Crystal record: La2ZnTiO6 (Fm-3m)

This crystal was derived from La2CoTiO6 (Fm-3m) by replacing Co by Zn.

Structure relaxed by PBEsol in the program VASP. Relaxed separately: the machine-learned potential SevenNet-0.

Computing times, on virtual CPUs of a shared server
Method | k-points | One run
PBEsol (VASP) | 7×7×7 | 2.7 min on 1 CPU
SevenNet-0 | n/a | under 1 s on 1 CPU
One run is the wall time to compute the 10-atom cell from scratch, at fixed geometry with those k-points, plus any analysis of its bands, orbitals and charges, which differs between methods.

A machine-learned potential finds that this structure, once disturbed, distorts and gains at least 119 meV per atom.

The crystal is cubic (Fm-3m). Its primitive cell in extended XYZ format, in Å:
10
Lattice="0 3.9109 3.9109 3.9109 0 3.9109 3.9109 3.9109 0" pbc="T T T"
O 3.911 1.912 3.911
O 5.91 3.911 3.911
O 3.911 5.91 3.911
O 1.912 3.911 3.911
O 3.911 3.911 5.91
O 3.911 3.911 1.912
Ti 0 0 0
Zn 3.911 3.911 3.911
La 5.866 5.866 5.866
La 1.955 1.955 1.955

Ti has 6 O at 1.91 Å; Zn has 6 O at 2.00 Å.

At 0 K, SevenNet-0 finds it unstable, with imaginary vibration at the zone centre (down to 245i cm⁻¹).

Band gap (eV): PBEsol gives 2.32
Formation energy (eV/atom): PBEsol gives −2.996
Volume per atom (Å³): PBEsol gives 11.96, SevenNet-0 gives 12.45
Harmonic-mean electron mass (m_e): PBEsol gives 0.592

In PBEsol the gap is indirect; the valence edge is mainly O p and Zn d; the conduction edge is mainly La d.

A sample of this composition has been made, with a cell that fits P21/c (quoted by Khamoushi, 2015).